Computed properties of Cu2ZnSiS2Se2 (C2)

The starting structure is a calculated one from the Open Quantum Materials Database.

Structure relaxed by HSE06 in our DFT code. Relaxed separately: r2SCAN (our DFT code) and r2SCAN+SOC (our DFT code).

Computing times, on virtual CPUs of a shared AMD EPYC server
Method | k-points | One run
HSE06 (our DFT code) | 4×4×4 | 73 s on 2 CPUs
r2SCAN (our DFT code) | 6×6×6 | 1.8 min on 1 CPU
r2SCAN+SOC (our DFT code) | 6×6×6 | 2.3 min on 2 CPUs
DD-RSH-CAM (our DFT code) | 3×3×3 | 1.7 min on 1 CPU
One run is the wall time to compute the 8-atom cell from scratch, at fixed geometry with those k-points, plus any analysis of its bands, orbitals and charges, which differs between methods. One run of DD-RSH-CAM (our DFT code) leaves out the run for its permittivity. Semilocal runs correct the energies, forces and stresses of HSE06 (our DFT code) for a coarse k-mesh, and a single run's time leaves them out.

The formation energy's elemental references include the S8 molecule.

The crystal is monoclinic (C2). Its primitive cell in fractional coordinates:
a, b, c = 6.629, 6.629, 5.397 Å; α, β, γ = 113.51°, 113.51°, 47.97°
Si 0.9869 0.0131 0.5
S 0.8833 0.3535 0.3857
S 0.6465 0.1167 0.6143
Cu 0.2514 0.2488 0.2795
Cu 0.7512 0.7486 0.7205
Zn 0.5096 0.4904 0
Se 0.3572 0.8949 0.8596
Se 0.1051 0.6428 0.1404

Zn has 2 S at 2.38 and 2 Se at 2.48 Å; Si has 2 S at 2.15 and 2 Se at 2.29 Å; Cu has 2 S at 2.30 and 2 Se at 2.43 to 2.44 Å.

Property | HSE06 | r2SCAN | r2SCAN+SOC
Band gap (eV) | 2.05 | 1.24 | 1.22
Formation energy (eV/atom) | −0.620 | −0.585 | −0.584
Volume per atom (Å³) | 19.81 | 19.43 | 19.43
Harmonic-mean electron mass (m_e) | n/a | 0.183 | n/a
Harmonic-mean hole mass (m_e) | n/a | 0.47 | n/a
Highest TO phonon at Γ (cm⁻¹) | 496 | 479 | n/a

In HSE06 the gap is direct. Local-orbital PBEsol in the program CP2K disagrees on the band gap, giving 0.61 eV. The hybrid DD-RSH-CAM in our DFT code disagrees on the band gap, giving 2.57 eV.

At 0 K, HSE06 finds no imaginary vibration at the zone centre.